Crystal record: LaYMo2N6 (Amm2)

This crystal was built from YWN3 (Cmcm) by replacing 50% of the Y by La in an ordered pattern, then replacing W by Mo.

r2SCAN: meta-GGA DFT (our DFT code), gave the structure
HSE06: hybrid DFT (our DFT code), at the r2SCAN geometry
PBEsol: plane-wave DFT (our DFT code), relaxed for itself
HSEsol+SOC: hybrid DFT (our DFT code), at the r2SCAN geometry

Computing times, on virtual CPUs of a shared AMD EPYC server
Method | k-points | One run
r2SCAN (our DFT code) | 9×5×9 | 2.2 min on 1 CPU
r2SCAN (GPAW) | 9×5×9 | not given
PBEsol (our DFT code) | 9×5×9 | 96 s on 1 CPU
r2SCAN+rVV10 (VASP) | 9×5×9 | not given
mTASK (VASP) | 9×5×9 | not given
HSE06 (our DFT code) | 5×3×5 | 1.7 min on 2 CPUs
HSEsol+SOC (our DFT code) | 5×3×5 | 6.4 min on 6 CPUs
One run is the wall time to compute the 10-atom cell from scratch, at fixed geometry with those k-points, plus any analysis of its bands, orbitals and charges, which differs between methods.

HSEsol is HSE06's screened hybrid on PBEsol in place of PBE.

The crystal is orthorhombic (Amm2). Its primitive cell in extended XYZ format, in Å:
10
Lattice="3.4851 0 0 0 0 6.1612 1.7426 -6.7004 0" pbc="T T T"
N 3.485 -0.14 4.621
N 1.743 -6.616 1.54
N 1.743 -2.116 3.195
N 3.485 -4.537 2.888
N 3.485 -4.537 0.193
N 1.743 -2.116 6.047
La 1.743 -4.287 4.621
Y 3.485 -2.434 1.54
Mo 1.743 -0.995 4.621
Mo 3.485 -5.725 1.54

La has 7 N at 2.47 to 2.60 Å; Y has 7 N at 2.42 to 2.52 Å; Mo has 4 N at 1.80 to 1.96 Å.

At 0 K, PBEsol finds no imaginary vibration at the zone centre.

Property | Method and value
Band gap (eV) | r2SCAN gives 1.11, HSE06 gives 1.67, PBEsol gives 0.85, HSEsol+SOC gives 1.62
Formation energy (eV/atom) | r2SCAN gives −1.061, PBEsol gives −0.951
Volume per atom (Å³) | r2SCAN gives 14.39, PBEsol gives 14.04
Bulk modulus (GPa) | PBEsol gives 143
Harmonic-mean electron mass (m_e) | r2SCAN gives 1.200, PBEsol gives 1.141
Harmonic-mean hole mass (m_e) | PBEsol gives 1.20
Shear modulus (GPa) | PBEsol gives 63
Debye temperature from elasticity (K) | PBEsol gives 450

In r2SCAN the gap is indirect; the valence edge is mainly N p; the conduction edge is mainly Mo d.